LiCo7O8 (R-3m)

The starting structure is Materials Project mp-38489.

Method
The geometry is from PBE (Quantum ESPRESSO, 50 Ry cutoff) under symmetry constraints.

Computing times, on virtual CPUs of a shared server
Method | k-points | One run
PBE (Quantum ESPRESSO) | 7×7×7 | 5.9 min on 16 CPUs
One run is the wall time to compute the 16-atom cell from scratch, at fixed geometry with those k-points, plus any analysis of its bands, orbitals and charges, which differs between methods.

A machine-learned potential finds that this structure, once disturbed, distorts and gains at least 7 meV per atom. The density of states is a broadened average over interpolated bands, and can be 20% or more from the value at the Fermi level itself. The orbitals' densities at the program's own Fermi level add up to more than the PBE density of states. Two such values in three are over 10% too low, and some by half. PBE often misses the gap of magnetic compounds like this one. Bulk LiCo7O8 was computed with one antiparallel order, which can lower its symmetry. At its relaxed geometry under PBE, the parallel order ends about 125 meV per magnetic atom higher, and no other order was tried.

Structure
The crystal is trigonal (R-3m). Its primitive cell in fractional coordinates:
a, b, c = 5.863, 5.993, 5.863 Å; α, β, γ = 60.72°, 60°, 60.72°
Li 0.5 0.5 0.5
O 0.7499 0.7502 0.7499
O 0.2488 0.7515 0.7509
O 0.7509 0.7515 0.2488
O 0.7512 0.2485 0.7512
O 0.2488 0.7515 0.2488
O 0.7512 0.2485 0.2491
O 0.2491 0.2485 0.7512
O 0.2501 0.2498 0.2501
Co 0 0.5 0.5
Co 0.5 0.5 0
Co 0 0.5 0
Co 0.5 0 0
Co 0 0 0
Co 0.5 0 0.5
Co 0 0 0.5

Stability
The machine-learned potential PET-OMat-S relaxes the crystal into a higher symmetry, or very nearly so.

Properties
Property | PBE
Formation energy (eV/atom) | −0.776
Spin moment per atom (μB) | 0.20
Volume per atom (Å³) | 9.20
Density of states within 0.4 eV of E_F (states/eV per atom) | 1.21

It has no band gap in PBE, and the states at the Fermi level are mainly Co d.

Experiment
A sample of this composition has been made, with a cell that fits Fm-3m (Maran et al., 2024).